Relaxed structures: Mn3Pt

Films of Mn3Pt were cut with (0001) or (10-10) faces. Each has the bulk's composition, and bare surfaces. The in-plane lattice was held at the bulk's, and all atoms relaxed.

Mn3Pt (P63/mmc), relaxed in LDA:
{"group": "P6_3/mmc", "cell": {"a": 5.115, "c": 3.964}, "sites": [["Mn", "6h", 0.1513, 0.3027, 0.25], ["Pt", "2d", "1/3", "2/3", 0.75]]}

The (0001) surface of Mn3Pt (P63/mmc), 7.9 Å film, relaxed in LDA (doubtful):
16
Lattice="5.115 0 0 -2.5575 4.4297 0 0 0 18.9457" pbc="T T F"
Pt 2.558 1.477 6.494
Mn 0 1.297 6.581
Mn -1.434 3.781 6.581
Mn 1.434 3.781 6.581
Mn 1.155 0.667 8.417
Mn 3.96 0.667 8.417
Mn 2.558 3.096 8.417
Pt 0 2.953 8.555
Pt 2.558 1.477 10.391
Mn 0 1.334 10.529
Mn -1.402 3.763 10.529
Mn 1.402 3.763 10.529
Mn 1.124 0.649 12.365
Mn 3.991 0.649 12.365
Mn 2.558 3.132 12.365
Pt 0 2.953 12.451

The (10-10) surface of Mn3Pt (P63/mmc), 8.9 Å film, relaxed in LDA (doubtful):
16
Lattice="3.9636 0 0 0 5.115 0 0 0 20.3825" pbc="T T F"
Pt 2.973 0 6.585
Mn 2.973 2.558 6.696
Mn 0.991 1.441 7.276
Mn 0.991 3.674 7.276
Mn 2.973 1.417 8.647
Mn 2.973 3.698 8.647
Mn 0.991 2.558 9.311
Pt 0.991 0 9.453
Pt 2.973 2.558 10.93
Mn 2.973 0 11.071
Mn 0.991 1.141 11.735
Mn 0.991 3.974 11.735
Mn 2.973 1.117 13.107
Mn 2.973 3.998 13.107
Mn 0.991 0 13.687
Pt 0.991 2.558 13.798
